Relaxed structures: SnSi3C4

The amount of In in strained SnSi3C4 was varied, by putting it in place of one Si atom (site 1 of 3) in cells of 72, 32 and 16 atoms. In each cell the atoms and the lattice normal to the strained plane relaxed.

In substituting for Si (site 1 of 3) in SnSi3C4 (P3m1), under -1.5% of biaxial strain in the (0001) plane (on the ordered crystal's own axes), 8.33% In, relaxed in PBEsol:
{"group": "P3m1", "cell": {"a": 6.295, "c": 10.738}, "sites": [["C", "1a", 0, 0, 0.2792], ["C", "1b", "1/3", "2/3", 0.7216], ["C", "1c", "2/3", "1/3", 0.0209], ["C", "1c", "2/3", "1/3", 0.49], ["C", "3d", 0.0014, 0.5007, 0.2545], ["C", "3d", 0.1685, 0.3369, 0.4942], ["C", "3d", 0.1813, 0.3626, 0.0111], ["C", "3d", 0.3347, 0.1673, 0.7236], ["In", "1a", 0, 0, 0.0819], ["Si", "1b", "1/3", "2/3", 0.5511], ["Si", "1c", "2/3", "1/3", 0.3112], ["Si", "3d", 0.0052, 0.5026, 0.0749], ["Si", "3d", 0.1671, 0.3343, 0.3175], ["Si", "3d", 0.3339, 0.1669, 0.5492], ["Sn", "1c", "2/3", "1/3", 0.8176], ["Sn", "3d", 0.1679, 0.3358, 0.8144]]}
